Mn2FeVO6 (P-1)

The starting structure is that of MnVO3 (P21/m), with the V on one of its sites replaced by Fe.

Method
VASP relaxed the atoms and the lattice in PBE+U, with PBE PAW potentials (O, V_pv, Mn_pv, Fe_pv), a 520 eV cutoff, Gaussian smearing of 0.05 eV, U = 3.25 eV on V d, U = 3.9 eV on Mn d, U = 5.3 eV on Fe d and 5×3×4 k-points along the computed cell's own vectors. r2SCAN was run once at that geometry, with no U, from the same starting spins. The spins are collinear and spin–orbit coupling is left out, so no moment has an orbital part. An atom's moment is the part within a sphere round it, so the atoms' moments needn't add up to the cell's. In a test, such moments on V to Ni lay typically 0.2 to 0.4 μB from measured ordered moments. In a test, a search of spin orders like the one below ended with antiparallel spins for three in four known antiferromagnets, and with parallel ones for seven in eight ferromagnets.

Computing times, on virtual CPUs of a shared Intel Xeon server
Method | k-points | Work | Runs | Total CPU time
PBE+U (VASP) | 5×3×4 | 1 cell of 20 atoms, relaxed | 6 | 2.1 h
r2SCAN (VASP) | 5×3×4 | 1 cell of 20 atoms, fixed geometry | 1 | 61 min
A total includes any relaxation, mostly from another method's geometry, and further runs for band edges, spin states, other properties or references, whose cells and meshes can differ.

A machine-learned potential finds that the relaxed structure, once disturbed, distorts and gains about 12 meV per atom or more. The relaxed crystal lies within 0.1 Å of the higher symmetry P21/m. In a test of crystals so near a higher symmetry, about one in twenty had stopped over 1 meV per atom short of its minimum. The PBE+U formation energy is against the pure elements, each relaxed by the same method but with no U on V, Mn or Fe. It includes the fitted corrections of Wang et al. (2021) that the Materials Project uses: −0.687 eV for each O, −1.700 eV for each V, −1.668 eV for each Mn and −2.256 eV for each Fe. In a test on known compounds, such values lay typically 0.05 eV per atom from measured enthalpies, and over 0.18 in one case of ten. It doesn't show whether the crystal is stable against other compounds.

Structure
The crystal is triclinic (P-1). Its 20-atom cell in JSON:
{"lattice_angstrom": [[5.2071, -0.0073, -0.0147], [-0.0105, 7.4772, 0.0075], [-0.033, 0.0055, 5.3739]], "species": ["O", "O", "O", "O", "O", "O", "O", "O", "O", "O", "O", "O", "V", "V", "Mn", "Mn", "Mn", "Mn", "Fe", "Fe"], "fractional": [[0.8844, 0.7496, 0.9569], [0.6107, 0.7505, 0.4494], [0.1156, 0.2504, 0.0431], [0.3893, 0.2495, 0.5506], [0.2977, 0.9414, 0.8199], [0.1742, 0.5581, 0.2973], [0.7016, 0.4397, 0.1821], [0.826, 0.0586, 0.7017], [0.7023, 0.0586, 0.1801], [0.8258, 0.4419, 0.7027], [0.2984, 0.5603, 0.8179], [0.174, 0.9414, 0.2983], [0.0, 0.5, 0.0], [0.0, 0.0, 0.0], [0.4867, 0.7499, 0.0601], [0.5133, 0.2501, 0.9399], [0.0048, 0.7496, 0.5496], [0.9952, 0.2504, 0.4504], [0.5, 0.0, 0.5], [0.5, 0.5, 0.5]]}

Spin moments in μB, in the same order of atoms:
PBE+U: 0.00 −0.01 0.00 −0.01 0.06 −0.05 −0.07 0.08 0.06 −0.05 −0.07 0.08 −0.07 0.05 4.58 4.58 −4.58 −4.58 4.26 −4.26
r2SCAN: −0.01 −0.01 −0.01 −0.01 0.08 −0.08 −0.08 0.10 0.08 −0.08 −0.08 0.10 −0.05 0.06 4.44 4.44 −4.44 −4.44 4.02 −4.03

Results
Net spin moment of the 20-atom cell: PBE+U gives 0.00 μB, r2SCAN gives 0.00 μB
Formation energy: PBE+U gives −2.024 eV/atom
Volume: PBE+U gives 10.46 Å³ per atom

In PBE+U the state given has antiparallel spins that cancel, and a gap at the computed k-points. Its spins started with sizes of 3 μB on V, 5 μB on Mn and 5 μB on Fe. The crystal was first relaxed from a start with parallel spins, and two other patterns of signs were then tried at that geometry. The lower lay 34 meV per atom of Fe, Mn or V below the first state, so it was relaxed in its turn and is the one given. The first had parallel spins, with a net moment of 30.00 μB for this cell. An order that wasn't tried may lie lower. The relaxation kept the symmetry of the atoms and their starting spins. Any distortions of under 0.02 Å were then averaged out. The crystal started in the space group P21/m and ended in P-1. That change may belong to this one state at 0 K, and need not be seen in a sample.